Monoclinic Hf2ZnSi from first principles

The starting structure is a calculated one from the Alexandria database (agm003628985).

How was it computed?
Structure relaxed by r2SCAN in our DFT code. Also run on that structure: the hybrid HSE06 (our DFT code). Relaxed separately: PBEsol (our DFT code) and the machine-learned potential PET-MAD-S 1.6.

Computing times, on virtual CPUs of a shared Intel Xeon server
Method | k-points | One run
r2SCAN (our DFT code) | 8×11×6 | 1.9 min on 4 CPUs
r2SCAN (GPAW) | 8×11×6 | not given
PBEsol (our DFT code) | 8×11×6 | 68 s on 8 CPUs
r2SCAN+SOC (our DFT code) | 8×11×6 | 4.8 min on 6 CPUs
HSE06 (our DFT code) | 8×10×6 | 3.9 min on 12 CPUs
PET-MAD-S 1.6 | n/a | under 1 s on 1 CPU
One run is the wall time to compute the 8-atom cell from scratch, at fixed geometry with those k-points, plus any analysis of its bands, orbitals and charges, which differs between methods.

HSE06 tends to make a metal's bands too wide and its moments too large, so a GGA is often nearer to measurement. The density of states is a broadened average over interpolated bands, and can be 20% or more from the value at the Fermi level itself.

What does the calculation predict?
Formation energy (eV/atom): r2SCAN gives −0.594, PBEsol gives −0.589, PET-MAD-S 1.6 gives −0.598
Volume per atom (Å³): r2SCAN gives 17.63, PBEsol gives 17.33, PET-MAD-S 1.6 gives 17.60
Bulk modulus (GPa): PET-MAD-S 1.6 gives 126
Density of states at E_F (states/eV per atom): r2SCAN gives 0.49, HSE06 gives 0.41, PBEsol gives 0.55

It has no band gap in r2SCAN, and the states at the Fermi level are mainly Hf d. It has none in HSE06 either.

What is known of its stability?
At 0 K, PET-MAD-S 1.6 finds no imaginary vibration in a supercell of 32 atoms.

Where are the atoms?
data_Hf2ZnSi
_symmetry_space_group_name_H-M 'P21/m'
_symmetry_Int_Tables_number 11
_cell_length_a 5.325
_cell_length_b 3.709
_cell_length_c 7.593
_cell_angle_alpha 90
_cell_angle_beta 109.86
_cell_angle_gamma 90
loop_
_atom_site_label
_atom_site_fract_x
_atom_site_fract_y
_atom_site_fract_z
Si1 0.8627 0.25 0.2099
Zn1 0.3711 0.25 0.7112
Hf1 0.2104 0.75 0.4246
Hf2 0.2757 0.25 0.0703